Relaxed structures: VSn3SSe7

Sheets with different numbers of (100) layers were taken from layered VSn3SSe7, stacked as in the bulk. Indices refer to the conventional cell of the ordered crystal (Pm). Each sheet stands free in vacuum, and its atoms and in-plane lattice relaxed.

VSn3SSe7 (Pm), spin-polarized, relaxed in rVV10:
{"group": "Pm", "cell": {"a": 6.004, "b": 3.82, "c": 13.473, "beta": 92.32}, "sites": [["S", "1b", 0.7697, 0.5, 0.343], ["Se", "1a", 0.2148, 0, 0.441], ["Se", "1a", 0.2829, 0, 0.9161], ["Se", "1a", 0.7213, 0, 0.5718], ["Se", "1a", 0.7543, 0, 0.0863], ["Se", "1b", 0.233, 0.5, 0.6458], ["Se", "1b", 0.3008, 0.5, 0.172], ["Se", "1b", 0.7334, 0.5, 0.8318], ["Sn", "1a", 0.0001, 0, 0.7459], ["Sn", "1a", 0.0394, 0, 0.2539], ["Sn", "1b", 0.0186, 0.5, 0.9998], ["V", "1b", 0.9317, 0.5, 0.4926]]}

A sheet of VSn3SSe7 (Pm), 1 layer, spin-polarized, relaxed in r2SCAN+D3(BJ):
12
Lattice="13.0434 0 0 0 3.7169 0 0 0 16.4755" pbc="T T F"
Se 2.186 1.858 6.584
Se 11.895 0 6.664
Se 5.661 0 6.944
Se 8.47 1.858 6.904
Sn 3.32 0 8.146
Sn 0.006 1.858 8.222
Sn 9.737 0 8.323
V 6.469 1.858 8.61
S 4.401 1.858 9.624
Se 1.168 0 9.786
Se 10.902 1.858 9.892
Se 7.523 0 9.955

A sheet of VSn3SSe7 (Pm), 1 layer, spin-polarized, relaxed in rVV10:
12
Lattice="13.3197 0 0 0 3.7946 0 0 0 16.4755" pbc="T T F"
Se 2.188 1.897 6.403
Se 12.089 0 6.584
Se 5.89 0 7.034
Se 8.532 1.897 6.983
Sn 3.367 0 7.97
Sn 13.312 1.897 8.136
Sn 9.946 0 8.388
V 6.588 1.897 8.793
S 4.55 1.897 9.628
Se 1.221 0 9.712
Se 11.213 1.897 9.944
Se 7.683 0 10.077

A sheet of VSn3SSe7 (Pm), 2 layers, spin-polarized, relaxed in r2SCAN+D3(BJ):
24
Lattice="13.0578 0 0 0 3.7167 0 0 0 22.4752" pbc="T T F"
Se 2.302 1.858 6.535
Se 12.004 0 6.556
Se 8.545 1.858 6.814
Se 5.744 0 6.899
Sn 3.418 0 8.118
Sn 0.095 1.858 8.12
Sn 9.839 0 8.206
V 6.56 1.858 8.557
S 4.511 1.858 9.603
Se 1.235 0 9.707
Se 10.997 1.858 9.777
Se 7.642 0 9.871
Se 2.332 1.858 12.71
Se 12.081 0 12.787
Se 8.656 1.858 12.937
Se 5.771 0 12.954
Sn 3.476 0 14.261
Sn 9.893 0 14.395
Sn 0.159 1.858 14.359
V 6.624 1.858 14.58
S 4.579 1.858 15.694
Se 1.321 0 15.919
Se 7.651 0 15.962
Se 11.033 1.858 15.983

A sheet of VSn3SSe7 (Pm), 2 layers, spin-polarized, relaxed in rVV10:
24
Lattice="13.382 0 0 0 3.806 0 0 0 22.4752" pbc="T T F"
Se 2.23 1.903 6.416
Se 12.178 0 6.522
Se 8.557 1.903 6.905
Se 5.908 0 7.028
Sn 3.392 0 7.997
Sn -0.001 1.903 8.094
Sn 9.997 0 8.277
V 6.639 1.903 8.757
Se 1.209 0 9.697
S 4.642 1.903 9.661
Se 11.234 1.903 9.858
Se 7.753 0 10.01
Se 2.441 1.903 12.485
Se 12.406 0 12.648
Se 6.099 0 13.041
Se 8.835 1.903 12.977
Sn 3.612 0 14.05
Sn 0.226 1.903 14.223
Sn 10.22 0 14.396
V 6.836 1.903 14.771
S 4.82 1.903 15.67
Se 1.458 0 15.794
Se 7.944 0 16.05
Se 11.47 1.903 15.976
